Relaxed structures: InGaAs2

Biaxial strain was applied to InGaAs2 in the (0001) plane. Positive strain is tensile. Indices refer to the conventional cell of the ordered crystal (R3m). On the cubic axes of the simpler crystal in which Ga and In aren't told apart, (0001) is of the type {111}. The atoms and the rest of the lattice relaxed, so that the only stress is the imposed one.

InGaAs2 (R3m), -0.5% biaxial strain in the (0001) plane, relaxed in PBE (VASP):
{"group": "R3m", "cell": {"a": 4.202, "c": 20.792}, "sites": [["As", "3a", 0, 0, 0.3803], ["As", "3a", 0, 0, 0.8706], ["Ga", "3a", 0, 0, 0.4998], ["In", "3a", 0, 0, 0.9993]]}

InGaAs2 (R3m), -1% biaxial strain in the (0001) plane, relaxed in PBE (VASP):
{"group": "R3m", "cell": {"a": 4.181, "c": 20.845}, "sites": [["As", "3a", 0, 0, 0.3805], ["As", "3a", 0, 0, 0.8708], ["Ga", "3a", 0, 0, 0.4997], ["In", "3a", 0, 0, 0.9991]]}

InGaAs2 (R3m), -1.5% biaxial strain in the (0001) plane, relaxed in PBE (VASP):
{"group": "R3m", "cell": {"a": 4.16, "c": 20.898}, "sites": [["As", "3a", 0, 0, 0.1291], ["As", "3a", 0, 0, 0.6192], ["Ga", "3a", 0, 0, 0.5005], ["In", "3a", 0, 0, 0.0012]]}

InGaAs2 (R3m), -1.5% biaxial strain in the (0001) plane, other dimensions held, relaxed in PBE (VASP):
{"group": "R3m", "cell": {"a": 4.16, "c": 20.743}, "sites": [["As", "3a", 0, 0, 0.1293], ["As", "3a", 0, 0, 0.6194], ["Ga", "3a", 0, 0, 0.5003], ["In", "3a", 0, 0, 0.0011]]}
